Al8P7As (F-43m)

Al8P7As was derived from Ga8P7As (F-43m; itself made from GaP by substitution) by replacing Ga by Al.

Method
r2SCAN: meta-GGA DFT (our DFT code), gave the structure
HSE06: hybrid DFT (VASP), at the r2SCAN geometry
PBEsol: plane-wave DFT (our DFT code), relaxed for itself

Computing times, on virtual CPUs of a shared AMD EPYC server
Method | k-points | One run
r2SCAN (our DFT code) | 4×4×4 | 30 s on 1 CPU
PBEsol (our DFT code) | 4×4×4 | 18 s on 1 CPU
r2SCAN+D4 (our DFT code) | 4×4×4 | 19 s on 1 CPU
HSE06 (VASP) | 3×3×3 | not given
HISS (our DFT code) | 3×3×3 | 71 s on 1 CPU
One run is the wall time to compute the 16-atom cell from scratch, at fixed geometry with those k-points, plus any analysis of its bands, orbitals and charges, which differs between methods.

The formation energy's elemental references include orthorhombic P. For the thermal conductivity, force constants were fitted to randomly displaced supercells, with k-meshes of their own, for the phonons' Boltzmann equation with three-phonon, four-phonon and isotope scattering. The crystal is perfect, ordered and at its 0 K volume, and conduction and scattering by electrons are left out. With r2SCAN or PBEsol, half of about 90 measured crystals came within a fifth and nine in ten within a factor of 2, not counting the softest and most anharmonic, for which no value is given. A random alloy can conduct several times less than an ordered one, and tens of times less if its masses differ widely. A learned potential lacks long-range dipole forces, and is typically 10 to 25% from DFT.

Properties
Method | Band gap (eV) | Formation energy (eV/atom) | Volume per atom (Å³) | Mean lattice thermal conductivity at 300 K (W/(m K))
r2SCAN | 1.76 | −0.731 | 20.83 | 60.5
HSE06 | 2.12 | n/a | n/a | n/a
PBEsol | 1.28 | −0.558 | 20.74 | n/a

In r2SCAN the gap is direct; the valence edge is mainly P p and As p; the conduction edge is mainly Al p.

Stability
At 0 K, r2SCAN finds no imaginary vibration at the zone centre.

Structure
Cubic, F-43m (No. 216), with a = 11.006 Å
P 24f (0, 0, 0.2498), 4d (1/4, 1/4, 3/4)
Al 16e (0.1252, 0.1252, 0.8748), 16e (0.1228, 0.1228, 0.3772)
As 4c (1/4, 1/4, 1/4)